Computed properties of Ti2MoSe2Te4 (P3m1)

This crystal was modelled from Nb2MoSe2Te4 (P3m1) by replacing Nb by Ta, then replacing Ta by Ti.

How was it computed?
VASP relaxed the cell in r2SCAN+rVV10, with PBE PAW potentials (Ti_sv, Se, Mo_sv, Te), a 450 eV cutoff, Gaussian smearing of 0.1 eV. A copy was also relaxed with rev-vdW-DF2 (VASP).

Computing times, on virtual CPUs of a shared Intel Xeon server
Method | k-points | One run
r2SCAN+rVV10 (VASP) | 10×10×2 | not given
rev-vdW-DF2 (VASP) | 10×10×2 | not given
r2SCAN (VASP) | 10×10×2 | not given
OFR2 (VASP) | 10×10×2 | not given
PBEsol+DMFT (w2dynamics) | 10×10×2 | 16 min on 8 CPUs
One run is the wall time to compute the 9-atom cell from scratch, at fixed geometry with those k-points, plus any analysis of its bands, orbitals and charges, which differs between methods. DMFT's k-points and times are for primitive cells, which can have fewer atoms, and one run covers its bands and all the iterations of its loop.

The density of states is a broadened average over interpolated bands, and can be 20% or more from the value at the Fermi level itself.

Where are the atoms?
{"space_group": "P3m1 (No. 156)", "abc_angstrom": [3.577, 3.577, 21.173], "angles": [90, 90, 120], "sites": [["Se", "1b", 0.3333, 0.6667, 0.5743], ["Se", "1b", 0.3333, 0.6667, 0.7236], ["Ti", "1a", 0, 0, 0.9937], ["Ti", "1b", 0.3333, 0.6667, 0.3317], ["Mo", "1a", 0, 0, 0.649], ["Te", "1a", 0, 0, 0.2458], ["Te", "1a", 0, 0, 0.4176], ["Te", "1b", 0.3333, 0.6667, 0.0796], ["Te", "1b", 0.3333, 0.6667, 0.9078]]}

What does the calculation predict?
Formation energy (eV/atom): r2SCAN+rVV10 gives −0.635, rev-vdW-DF2 gives −0.548
Volume per atom (Å³): r2SCAN+rVV10 gives 26.07, rev-vdW-DF2 gives 25.27
Density of states at E_F (states/eV per atom): r2SCAN+rVV10 gives 0.25, rev-vdW-DF2 gives 0.51

It has no band gap in r2SCAN+rVV10, and the states at the Fermi level are mainly Ti d and Te p. Dynamical mean-field theory (PBEsol+DMFT in w2dynamics; U = 3.2 eV and J = 0.53 eV on Mo d; U = 3.7 eV and J = 0.57 eV on Ti d; a static U of 3 eV on Se p and 2 eV on Te p) describes the paramagnet at 600 K. Such results depend on U and J, and some true Mott insulators stay metals. The paramagnet is a Fermi liquid. It has a mass enhancement of 1.1 and no large unscreened d moment.